Relaxed structures: MoSSe

A uniaxial stress strained MoSSe along [11-20]. Positive strain is tensile. The atoms and the rest of the lattice relaxed, so that the only stress is the imposed one.

MoSSe (P-6m2), +1% uniaxial strain along [11-20], relaxed in rev-vdW-DF2 (VASP):
{"group": "Amm2", "cell": {"a": 12.653, "b": 3.265, "c": 5.586}, "sites": [["Mo", "2a", 0, 0, 0.6662], ["Mo", "2b", 0.5, 0, 0.3339], ["S", "4c", 0.3779, 0, 0.668], ["Se", "4c", 0.1342, 0, 0.332]]}

MoSSe (P-6m2), +2% uniaxial strain along [11-20], relaxed in rev-vdW-DF2 (VASP):
{"group": "Amm2", "cell": {"a": 12.631, "b": 3.297, "c": 5.572}, "sites": [["Mo", "2a", 0, 0, 0.6658], ["Mo", "2b", 0.5, 0, 0.3345], ["S", "4c", 0.378, 0, 0.6692], ["Se", "4c", 0.134, 0, 0.3307]]}

MoSSe (P-6m2), +3% uniaxial strain along [11-20], relaxed in rev-vdW-DF2 (VASP):
{"group": "Amm2", "cell": {"a": 12.609, "b": 3.329, "c": 5.558}, "sites": [["Mo", "2a", 0, 0, 0.6652], ["Mo", "2b", 0.5, 0, 0.3352], ["S", "4c", 0.3781, 0, 0.6707], ["Se", "4c", 0.1339, 0, 0.3291]]}

MoSSe (P-6m2), +3% uniaxial strain along [11-20], other dimensions held, relaxed in rev-vdW-DF2 (VASP):
{"group": "Amm2", "cell": {"a": 12.662, "b": 3.329, "c": 5.598}, "sites": [["Mo", "2a", 0, 0, 0.6656], ["Mo", "2b", 0.5, 0, 0.3347], ["S", "4c", 0.3788, 0, 0.6697], ["Se", "4c", 0.1331, 0, 0.3302]]}
